Relaxed structures: SrIn2P2

Films of SrIn2P2 with (11-20) faces were cut to different thicknesses. Each has the bulk's composition, and bare surfaces. Indices refer to the conventional cell of the ordered crystal (P63/mmc). The in-plane lattice was held at the bulk's, and all atoms relaxed.

The (11-20) surface of SrIn2P2 (P63/mmc), 4.1 Å film, relaxed in PBEsol (VASP):
20
Lattice="17.7431 0 0 0 7.089 0 0 0 15.0464" pbc="T T F"
P 1.738 1.189 6.478
P 7.133 1.189 6.478
Sr 0 3.545 6.501
Sr 8.872 3.545 6.501
P 10.61 5.9 6.478
P 16.005 5.9 6.478
In 11.949 0.781 7.191
In 14.666 0.781 7.191
In 3.077 6.308 7.191
In 5.794 6.308 7.191
In 3.077 2.763 7.856
In 5.794 2.763 7.856
In 11.949 4.326 7.856
In 14.666 4.326 7.856
Sr 0 0 8.545
Sr 8.872 0 8.545
P 10.61 2.356 8.568
P 16.005 2.356 8.568
P 1.738 4.733 8.568
P 7.133 4.733 8.568

The (11-20) surface of SrIn2P2 (P63/mmc), 6.1 Å film, relaxed in PBEsol (VASP):
30
Lattice="17.7431 0 0 0 7.089 0 0 0 17.0927" pbc="T T F"
P 1.834 1.289 6.412
P 7.037 1.289 6.412
P 10.706 5.8 6.412
P 15.909 5.8 6.412
Sr 0 3.545 6.462
Sr 8.872 3.545 6.462
In 11.939 0.785 6.861
In 14.675 0.785 6.861
In 3.068 6.304 6.861
In 5.804 6.304 6.861
Sr 0 0 8.546
Sr 8.872 0 8.546
In 3.001 2.263 8.546
In 5.871 2.263 8.546
P 10.763 2.415 8.546
P 15.852 2.415 8.546
P 1.891 4.674 8.546
P 6.98 4.674 8.546
In 11.872 4.826 8.546
In 14.742 4.826 8.546
In 11.939 0.785 10.232
In 14.675 0.785 10.232
In 3.068 6.304 10.232
In 5.804 6.304 10.232
Sr 0 3.545 10.63
Sr 8.872 3.545 10.63
P 1.834 1.289 10.681
P 7.037 1.289 10.681
P 10.706 5.8 10.681
P 15.909 5.8 10.681

The (11-20) surface of SrIn2P2 (P63/mmc), 8.2 Å film, relaxed in PBEsol (VASP):
40
Lattice="17.7431 0 0 0 7.089 0 0 0 19.1391" pbc="T T F"
P 1.817 1.293 6.44
P 7.054 1.293 6.44
P 10.689 5.796 6.44
P 15.926 5.796 6.44
Sr 0 3.545 6.524
Sr 8.872 3.545 6.524
In 11.949 0.739 7.003
In 14.665 0.739 7.003
In 3.078 6.35 7.003
In 5.794 6.35 7.003
In 3.037 2.367 8.438
In 5.835 2.367 8.438
In 11.908 4.722 8.438
In 14.706 4.722 8.438
Sr 0 0 8.464
Sr 8.872 0 8.464
P 10.754 2.38 8.53
P 15.86 2.38 8.53
P 1.883 4.709 8.53
P 6.989 4.709 8.53
P 1.883 1.165 10.609
P 6.989 1.165 10.609
P 10.754 5.924 10.609
P 15.86 5.924 10.609
In 11.908 1.177 10.701
In 14.706 1.177 10.701
Sr 0 3.545 10.675
Sr 8.872 3.545 10.675
In 3.037 5.912 10.701
In 5.835 5.912 10.701
In 3.078 2.806 12.136
In 5.794 2.806 12.136
In 11.949 4.283 12.136
In 14.665 4.283 12.136
Sr 0 0 12.615
Sr 8.872 0 12.615
P 10.689 2.252 12.699
P 15.926 2.252 12.699
P 1.817 4.837 12.699
P 7.054 4.837 12.699
